Relaxed structures: ZrTiN2

The crystal structure of ZrTiN2 was changed from P-6m2 to P4/mmm or R-3m. The composition was held, and the atoms and the lattice relaxed within each structure's symmetry.

ZrTiN2 (P-6m2), relaxed in OFR2 (VASP):
{"group": "P-6m2", "cell": {"a": 3.058, "c": 5.282}, "sites": [["N", "2i", "2/3", "1/3", 0.2367], ["Ti", "1a", 0, 0, 0], ["Zr", "1d", "1/3", "2/3", 0.5]]}

ZrTiN2 (P-6m2), relaxed in r2SCAN+D3(BJ)-ATM (our DFT code):
{"group": "P-6m2", "cell": {"a": 3.059, "c": 5.289}, "sites": [["N", "2i", "2/3", "1/3", 0.2372], ["Ti", "1a", 0, 0, 0], ["Zr", "1d", "1/3", "2/3", 0.5]]}

ZrTiN2 (P4/mmm), relaxed in OFR2 (VASP):
{"group": "P4/mmm", "cell": {"a": 3.133, "c": 4.411}, "sites": [["N", "1b", 0, 0, 0.5], ["N", "1c", 0.5, 0.5, 0], ["Ti", "1d", 0.5, 0.5, 0.5], ["Zr", "1a", 0, 0, 0]]}

ZrTiN2 (R-3m), relaxed in OFR2 (VASP):
{"group": "R-3m", "cell": {"a": 3.118, "c": 15.23}, "sites": [["N", "6c", 0, 0, 0.2559], ["Ti", "3a", 0, 0, 0], ["Zr", "3b", 0, 0, 0.5]]}

ZrTiN2 (R-3m), relaxed in r2SCAN+D3(BJ)-ATM (our DFT code):
{"group": "R-3m", "cell": {"a": 3.122, "c": 15.231}, "sites": [["N", "6c", 0, 0, 0.2556], ["Ti", "3a", 0, 0, 0], ["Zr", "3b", 0, 0, 0.5]]}
